Relaxed structures: MgScNb2N4

In MgScNb2N4, one N atom in 16 (next to 2 Mg, 3 Nb and 1 Sc) was replaced by C or O. All runs used one cell of 32 atoms, in which the atoms and the lattice relaxed.

MgScNb2N4 (P2/m), relaxed in r2SCAN+D3(BJ):
{"group": "P2/m", "cell": {"a": 5.306, "b": 3.072, "c": 5.462, "beta": 108.93}, "sites": [["Mg", "1a", 0, 0, 0], ["N", "2m", 0.2462, 0, 0.7488], ["N", "2n", 0.2492, 0.5, 0.2533], ["Nb", "1f", 0, 0.5, 0.5], ["Nb", "1g", 0.5, 0, 0.5], ["Sc", "1e", 0.5, 0.5, 0]]}

MgScNb2N4 (P2/m), relaxed in HSE06:
{"group": "P2/m", "cell": {"a": 5.293, "b": 3.066, "c": 5.471, "beta": 108.9}, "sites": [["Mg", "1a", 0, 0, 0], ["N", "2m", 0.2465, 0, 0.7483], ["N", "2n", 0.2506, 0.5, 0.255], ["Nb", "1f", 0, 0.5, 0.5], ["Nb", "1g", 0.5, 0, 0.5], ["Sc", "1e", 0.5, 0.5, 0]]}

C substituting for N (next to 2 Mg, 3 Nb and 1 Sc) in MgScNb2N4 (P2/m), 1 in 16, relaxed in r2SCAN (doubtful: the cells may differ in a second way, such as a distortion that only some of them made, so their differences needn't come from the stated change):
32
Lattice="3.5607 0 5.1919 -5.3687 6.1842 0.0145 -5.3687 -6.1842 0.0145" pbc="T T T"
Mg -5.368 -3.086 0.018
Mg -5.365 0.002 0.014
Mg -5.365 3.09 0.014
Mg -5.368 6.178 0.018
Sc -8.051 1.546 0.115
Sc -2.687 1.546 0.102
C -4.505 -4.638 1.316
N -7.154 -3.072 1.333
N -7.137 -0.007 1.337
N -1.785 -0.02 1.318
N -4.503 1.546 1.275
N -7.137 3.099 1.337
N -4.463 -1.522 1.4
N -4.463 4.614 1.4
Nb -3.59 -6.176 2.608
Nb -3.59 -3.101 2.608
Nb -6.457 -1.545 2.614
Nb -1.088 -1.547 2.6
Nb -3.59 0.007 2.614
Nb -6.085 1.546 2.617
Nb -0.725 1.546 2.608
Nb -3.59 3.085 2.614
N -2.716 -4.638 3.815
N -2.73 1.546 3.826
N -0.037 -3.09 3.871
N -2.668 -1.536 3.942
N -5.406 -0.002 3.885
N -0.029 0.008 3.881
N -0.029 3.084 3.881
N -2.668 4.628 3.942
Sc -4.486 -1.543 5.121
Sc 0.882 -1.549 5.107

C substituting for N (next to 2 Mg, 3 Nb and 1 Sc) in MgScNb2N4 (P2/m), 1 in 16, relaxed in PBEsol (doubtful: the cells may differ in a second way, such as a distortion that only some of them made, so their differences needn't come from the stated change):
32
Lattice="3.5378 0 5.161 -5.3278 6.1453 0.01 -5.3278 -6.1453 0.01" pbc="T T T"
Mg -5.328 -3.067 0.01
Mg -5.323 0.001 0.011
Mg -5.323 3.071 0.011
Mg -5.328 6.14 0.01
Sc -7.981 1.536 0.079
Sc -2.665 1.536 0.075
C -4.453 -4.609 1.323
N -7.103 -3.056 1.318
N -1.76 -3.066 1.316
N -7.088 -0.007 1.326
N -1.775 -0.017 1.308
N -4.46 1.536 1.279
N -4.437 -1.515 1.371
N -4.437 4.588 1.371
Nb -3.569 -3.08 2.584
Nb -6.356 -1.541 2.596
Nb -1.028 -1.532 2.586
Nb -3.561 0.01 2.593
Nb 1.759 0.007 2.574
Nb -6.085 1.536 2.593
Nb -0.776 1.536 2.585
Nb -3.561 3.062 2.593
N -2.686 -4.609 3.797
N -0.025 -3.068 3.849
N -2.69 1.536 3.822
N -2.651 -1.528 3.897
N -5.353 -0.005 3.859
N -0.02 0.005 3.855
N -0.02 3.067 3.855
N -2.651 4.601 3.897
Sc -4.448 -1.532 5.108
Sc 0.88 -1.54 5.098

C substituting for N (next to 2 Mg, 3 Nb and 1 Sc) in MgScNb2N4 (P2/m), 1 in 16, relaxed in HSE06 (doubtful: the cells may differ in a second way, such as a distortion that only some of them made, so their differences needn't come from the stated change):
32
Lattice="3.5413 0 5.1779 -5.3407 6.155 0.0152 -5.3407 -6.155 0.0152" pbc="T T T"
Mg -5.338 -3.072 0.021
Mg -5.338 6.15 0.021
Sc -8.012 1.539 0.122
Sc -2.672 1.539 0.111
C -4.488 -4.616 1.313
N -7.116 -3.053 1.332
N -7.101 -0.008 1.332
N -1.776 -0.024 1.316
N -4.483 1.539 1.277
N -7.101 3.086 1.332
N -4.437 -1.512 1.41
N -4.437 4.59 1.41
Nb -3.566 -6.149 2.604
Nb -3.566 -3.084 2.604
Nb -6.436 -1.536 2.609
Nb -1.096 -1.542 2.594
Nb -3.572 0.005 2.606
Nb -6.043 1.539 2.608
Nb -0.708 1.539 2.603
Nb -3.572 3.073 2.606
N -2.702 -4.616 3.794
N -2.723 1.539 3.801
N -0.037 -3.078 3.859
N -2.652 -1.53 3.93
N -5.378 0 3.874
N -0.029 0.011 3.873
N -0.029 3.067 3.873
N -2.652 4.607 3.93
Sc -4.463 -1.536 5.101
Sc 0.877 -1.541 5.085
Mg -1.797 0.002 5.192
Mg -1.797 3.075 5.192

O substituting for N (next to 2 Mg, 3 Nb and 1 Sc) in MgScNb2N4 (P2/m), 1 in 16, relaxed in r2SCAN (doubtful: the cells may differ in a second way, such as a distortion that only some of them made, so their differences needn't come from the stated change):
32
Lattice="3.5727 0 5.2166 -5.3599 6.1444 -0.0039 -5.3599 -6.1444 -0.0039" pbc="T T T"
Mg -5.359 -6.138 0.001
Mg -5.359 -3.078 0.001
Mg -5.358 -0.006 -0.003
Mg -5.358 3.078 -0.003
Sc -8.056 -1.534 0.087
Sc -2.696 -1.538 0.091
O -4.483 -4.608 1.321
N -7.118 -3.09 1.305
N -1.796 -3.077 1.32
N -4.497 -1.541 1.252
N -7.156 0.005 1.316
N -1.758 0.018 1.309
N -4.501 1.536 1.321
N -4.497 4.614 1.252
Nb -0.716 -1.56 2.602
Nb -6.076 -1.512 2.598
Nb -3.575 0.084 2.587
Nb -6.418 1.536 2.606
Nb -1.114 1.536 2.621
Nb -3.575 2.988 2.587
Nb -3.542 -2.91 2.661
Nb -3.542 5.982 2.661
N -2.667 -4.608 3.901
N -5.363 -3.074 3.871
N -0.02 -3.077 3.909
N -2.672 -1.559 3.863
N -5.38 0.005 3.906
N -0.003 0.002 3.875
N -2.672 4.631 3.863
N -2.635 1.536 3.993
Sc -4.437 1.536 5.127
Sc 0.897 1.536 5.109

O substituting for N (next to 2 Mg, 3 Nb and 1 Sc) in MgScNb2N4 (P2/m), 1 in 16, relaxed in PBEsol (doubtful: the cells may differ in a second way, such as a distortion that only some of them made, so their differences needn't come from the stated change):
32
Lattice="3.5453 0 5.1866 -5.3195 6.1094 -0.0033 -5.3195 -6.1094 -0.0033" pbc="T T T"
Mg -5.317 -0.008 -0.001
Mg -5.317 3.063 -0.001
Sc -7.993 -1.526 0.073
Sc -2.674 -1.528 0.077
O -4.447 -4.582 1.323
N -7.068 -3.07 1.303
N -1.777 -3.06 1.31
N -4.456 -1.539 1.257
N -7.097 0.005 1.307
N -1.749 0.016 1.306
N -4.46 1.527 1.317
N -4.456 4.593 1.257
Nb -3.509 -2.922 2.638
Nb -6.062 -1.511 2.583
Nb -0.742 -1.544 2.586
Nb -3.558 0.05 2.576
Nb -6.339 1.527 2.59
Nb -1.082 1.527 2.613
Nb -3.558 3.005 2.576
Nb -3.509 5.977 2.638
N -5.321 -3.06 3.849
N -2.651 -1.54 3.846
N -2.651 4.594 3.846
N -2.651 -4.582 3.882
N -0.021 -3.058 3.887
N -5.34 0.004 3.884
N -0.001 0.006 3.853
N -2.628 1.527 3.943
Sc -4.401 1.527 5.099
Sc 0.89 1.527 5.1
Mg -1.776 -3.056 5.183
Mg 3.544 0.001 5.186

O substituting for N (next to 2 Mg, 3 Nb and 1 Sc) in MgScNb2N4 (P2/m), 1 in 16, relaxed in r2SCAN+D3(BJ) (doubtful: the cells may differ in a second way, such as a distortion that only some of them made, so their differences needn't come from the stated change):
32
Lattice="3.5569 0 5.1951 -5.3366 6.1193 -0.0036 -5.3366 -6.1193 -0.0036" pbc="T T T"
Mg -5.336 -6.114 0.001
Mg -5.336 -3.065 0.001
Mg -5.334 -0.007 -0.003
Mg -5.334 3.066 -0.003
Sc -8.02 -1.528 0.08
Sc -2.684 -1.532 0.083
N -4.477 -1.537 1.248
N -4.477 4.597 1.248
O -4.463 -4.589 1.315
N -7.085 -3.075 1.297
N -1.785 -3.063 1.309
N -7.122 0.003 1.306
N -1.749 0.015 1.301
N -4.483 1.53 1.312
Nb -3.525 -2.908 2.648
Nb -0.723 -1.554 2.59
Nb -6.059 -1.506 2.586
Nb -3.557 0.086 2.577
Nb -6.387 1.53 2.595
Nb -1.104 1.53 2.612
Nb -3.557 2.973 2.577
Nb -3.525 5.968 2.648
N -2.659 -1.551 3.85
N -2.659 4.611 3.85
N -2.656 -4.589 3.893
N -5.342 -3.062 3.858
N -0.022 -3.064 3.896
N -5.358 0.005 3.892
N -0.006 0.002 3.862
N -2.623 1.53 3.982
Sc -4.418 1.53 5.109
Sc 0.893 1.53 5.094

O substituting for N (next to 2 Mg, 3 Nb and 1 Sc) in MgScNb2N4 (P2/m), 1 in 16, relaxed in HSE06 (doubtful: the cells may differ in a second way, such as a distortion that only some of them made, so their differences needn't come from the stated change):
32
Lattice="3.5673 0 5.2056 -5.3474 6.1104 -0.0068 -5.3474 -6.1104 -0.0068" pbc="T T T"
Mg -5.345 -6.102 0.003
Mg -5.345 -3.064 0.003
Sc -8.04 -1.529 0.092
Sc -2.693 -1.527 0.098
O -4.467 -4.583 1.333
N -7.101 -3.078 1.297
N -1.8 -3.053 1.309
N -4.491 -1.526 1.258
N -7.148 -0.002 1.303
N -1.753 0.023 1.304
N -4.499 1.528 1.32
N -4.491 4.581 1.258
Nb -0.705 -1.574 2.592
Nb -6.052 -1.482 2.585
Nb -3.548 0.134 2.576
Nb -6.426 1.528 2.596
Nb -1.121 1.528 2.61
Nb -3.548 2.921 2.576
Nb -3.534 -2.885 2.655
Nb -3.534 5.94 2.655
N -2.67 -1.565 3.834
N -2.67 4.62 3.834
N -2.657 -4.583 3.887
N -0.008 -3.059 3.9
N -5.35 -3.05 3.852
N -5.356 0.003 3.893
N -0.003 -0.005 3.859
N -2.611 1.528 4.003
Sc -4.417 1.528 5.111
Sc 0.896 1.528 5.078
Mg -1.778 -0.003 5.197
Mg -1.778 3.059 5.197
